Relaxed structures: Mn3Pt

Films of Mn3Pt with (0001) faces were cut to different thicknesses. Each has the bulk's composition, and bare surfaces. The in-plane lattice was held at the bulk's, and all atoms relaxed.

The (0001) surface of Mn3Pt (P63/mmc), 4.0 Å film, relaxed in PBEsol (VASP) (doubtful):
8
Lattice="5.1518 0 0 -2.5759 4.4616 0 0 0 14.9991" pbc="T T F"
Pt 2.576 1.487 6.507
Mn 0 1.328 6.591
Mn -1.425 3.797 6.591
Mn 1.425 3.797 6.591
Mn 1.15 0.664 8.408
Mn 4.001 0.664 8.408
Mn 2.576 3.133 8.408
Pt 0 2.974 8.492

The (0001) surface of Mn3Pt (P63/mmc), 6.0 Å film, relaxed in PBEsol (VASP) (doubtful):
12
Lattice="5.1518 0 0 -2.5759 4.4616 0 0 0 16.9981" pbc="T T F"
Pt 2.576 1.487 6.528
Mn 0 1.296 6.557
Mn -1.454 3.814 6.557
Mn 1.454 3.814 6.557
Mn 1.178 0.68 8.499
Mn 3.974 0.68 8.499
Pt 0 2.974 8.499
Mn 2.576 3.101 8.499
Mn 0 1.296 10.441
Mn -1.454 3.814 10.441
Mn 1.454 3.814 10.441
Pt 2.576 1.487 10.47

The (0001) surface of Mn3Pt (P63/mmc), 8.0 Å film, relaxed in PBEsol (VASP) (doubtful):
16
Lattice="5.1518 0 0 -2.5759 4.4616 0 0 0 18.9972" pbc="T T F"
Pt 2.576 1.487 6.488
Mn 0 1.319 6.58
Mn -1.434 3.802 6.58
Mn 1.434 3.802 6.58
Mn 1.167 0.674 8.432
Mn 3.985 0.674 8.432
Mn 2.576 3.114 8.432
Pt 0 2.974 8.571
Pt 2.576 1.487 10.426
Mn 0 1.348 10.565
Mn -1.409 3.788 10.565
Mn 1.409 3.788 10.565
Mn 1.142 0.659 12.417
Mn 4.01 0.659 12.417
Mn 2.576 3.143 12.417
Pt 0 2.974 12.51
